Relaxed structures: TiSn4S2Se8

One point defect at a time was put into TiSn4S2Se8: S vacancy (site 1 of 2); S-on-Se antisite (site 4 of 8). The perfect cell has 45 atoms. Its lattice was held, and the atoms relaxed.

TiSn4S2Se8 (P3m1), relaxed in HSE06+D3 (VASP):
{"group": "P3m1", "cell": {"a": 3.731, "c": 31.338}, "sites": [["S", "1c", "2/3", "1/3", 0.0437], ["S", "1c", "2/3", "1/3", 0.6532], ["Se", "1b", "1/3", "2/3", 0.1458], ["Se", "1b", "1/3", "2/3", 0.3512], ["Se", "1b", "1/3", "2/3", 0.5571], ["Se", "1b", "1/3", "2/3", 0.7534], ["Se", "1b", "1/3", "2/3", 0.9476], ["Se", "1c", "2/3", "1/3", 0.2472], ["Se", "1c", "2/3", "1/3", 0.4527], ["Se", "1c", "2/3", "1/3", 0.8448], ["Sn", "1a", 0, 0, 0.1965], ["Sn", "1a", 0, 0, 0.4019], ["Sn", "1a", 0, 0, 0.6076], ["Sn", "1a", 0, 0, 0.9981], ["Ti", "1a", 0, 0, 0.799]]}

A neutral S vacancy (site 1 of 2) in TiSn4S2Se8 (P3m1), 45-atom cell, relaxed in HSE06+D3 (VASP):
44
Lattice="0 6.4624 0 5.5966 -3.2312 0 0 0 -31.3382" pbc="T T T"
Sn 3.94 -0.12 -30.855
S 3.85 2.591 -29.936
S 1.548 5.066 -29.936
Se 3.541 -2.025 -26.798
Se 1.672 1.191 -26.814
Se 5.392 1.181 -26.798
Sn 5.402 -3.113 -25.22
Sn 3.539 0.113 -25.2
Sn 1.668 3.345 -25.22
Se 5.414 -0.969 -23.617
Se 3.536 2.274 -23.626
Se 1.666 5.499 -23.626
Se 3.647 -2.104 -20.356
Se 1.782 1.127 -20.356
Se 5.512 1.127 -20.356
Sn 5.515 -3.183 -18.767
Sn 3.65 0.048 -18.766
Sn 1.784 3.279 -18.767
Se 1.788 -1.031 -17.176
Se 5.519 -1.031 -17.177
Se 3.653 2.2 -17.176
Se 3.781 -2.182 -13.894
Se 1.915 1.049 -13.894
Se 0.049 4.28 -13.894
Sn 0.053 -0.03 -12.311
Sn 3.784 -0.03 -12.311
Sn 1.918 3.202 -12.311
S 1.921 -1.108 -10.883
S 0.055 2.123 -10.883
S 3.786 2.123 -10.883
Se 3.871 -2.234 -7.744
Se 2.004 0.998 -7.746
Se 0.136 4.226 -7.746
Ti 3.867 -0.084 -6.313
Ti 2.007 3.15 -6.319
Ti 0.14 6.373 -6.316
Se 2.002 -1.154 -4.881
Se 0.144 2.073 -4.885
Se 3.867 2.072 -4.879
Se 3.978 -2.1 -1.756
Se 0.078 4.07 -1.756
Se 2.097 0.945 -1.281
Sn 2.157 3.369 -0.29
Sn 0.028 6.143 -0.29

A neutral S-on-Se antisite (site 4 of 8) in TiSn4S2Se8 (P3m1), 45-atom cell, relaxed in HSE06+D3 (VASP):
{"group": "P31m", "cell": {"a": 6.462, "c": 31.338}, "sites": [["S", "1a", 0, 0, 0.4382], ["S", "3c", 0, 0.6656, 0.3473], ["S", "3c", 0, 0.6667, 0.9568], ["Se", "1a", 0, 0, 0.0529], ["Se", "1a", 0, 0, 0.247], ["Se", "1a", 0, 0, 0.648], ["Se", "1a", 0, 0, 0.8542], ["Se", "2b", "1/3", "2/3", 0.0529], ["Se", "2b", "1/3", "2/3", 0.247], ["Se", "2b", "1/3", "2/3", 0.4432], ["Se", "2b", "1/3", "2/3", 0.648], ["Se", "2b", "1/3", "2/3", 0.8542], ["Se", "3c", 0, 0.6667, 0.1556], ["Se", "3c", 0, 0.6667, 0.7528], ["Se", "3c", 0, 0.667, 0.5465], ["Sn", "3c", 0, 0.3299, 0.3928], ["Sn", "3c", 0, 0.3333, 0.0024], ["Sn", "3c", 0, 0.3333, 0.8036], ["Sn", "3c", 0, 0.3334, 0.5973], ["Ti", "3c", 0, 0.3333, 0.2014]]}

A neutral S-on-Se antisite (site 4 of 8) in TiSn4S2Se8 (P3m1), 45-atom cell, relaxed in rVV10 (our DFT code):
{"group": "P31m", "cell": {"a": 6.638, "c": 30.114}, "sites": [["S", "1a", 0, 0, 0.4413], ["S", "3c", 0, 0.6661, 0.3437], ["S", "3c", 0, 0.6667, 0.953], ["Se", "1a", 0, 0, 0.0562], ["Se", "1a", 0, 0, 0.2497], ["Se", "1a", 0, 0, 0.6513], ["Se", "1a", 0, 0, 0.8585], ["Se", "2b", "1/3", "2/3", 0.0562], ["Se", "2b", "1/3", "2/3", 0.2497], ["Se", "2b", "1/3", "2/3", 0.4467], ["Se", "2b", "1/3", "2/3", 0.6512], ["Se", "2b", "1/3", "2/3", 0.8585], ["Se", "3c", 0, 0.6666, 0.7496], ["Se", "3c", 0, 0.6666, 0.1538], ["Se", "3c", 0, 0.6678, 0.5422], ["Sn", "3c", 0, 0.3292, 0.3925], ["Sn", "3c", 0, 0.3333, 0.002], ["Sn", "3c", 0, 0.3334, 0.8041], ["Sn", "3c", 0, 0.3334, 0.5968], ["Ti", "3c", 0, 0.3332, 0.2019]]}

A neutral S-on-Se antisite (site 4 of 8) in TiSn4S2Se8 (P3m1), 45-atom cell, relaxed in r2SCAN+D3(BJ) (our DFT code):
{"group": "P31m", "cell": {"a": 6.485, "c": 30.657}, "sites": [["S", "1a", 0, 0, 0.4391], ["S", "3c", 0, 0.6658, 0.3452], ["S", "3c", 0, 0.6667, 0.9557], ["Se", "1a", 0, 0, 0.0547], ["Se", "1a", 0, 0, 0.2483], ["Se", "1a", 0, 0, 0.6491], ["Se", "1a", 0, 0, 0.856], ["Se", "2b", "1/3", "2/3", 0.0547], ["Se", "2b", "1/3", "2/3", 0.2483], ["Se", "2b", "1/3", "2/3", 0.444], ["Se", "2b", "1/3", "2/3", 0.649], ["Se", "2b", "1/3", "2/3", 0.8561], ["Se", "3c", 0, 0.6667, 0.7517], ["Se", "3c", 0, 0.6667, 0.1547], ["Se", "3c", 0, 0.6673, 0.5447], ["Sn", "3c", 0, 0.3298, 0.3922], ["Sn", "3c", 0, 0.3333, 0.0028], ["Sn", "3c", 0, 0.3333, 0.804], ["Sn", "3c", 0, 0.3334, 0.5969], ["Ti", "3c", 0, 0.3333, 0.2016]]}
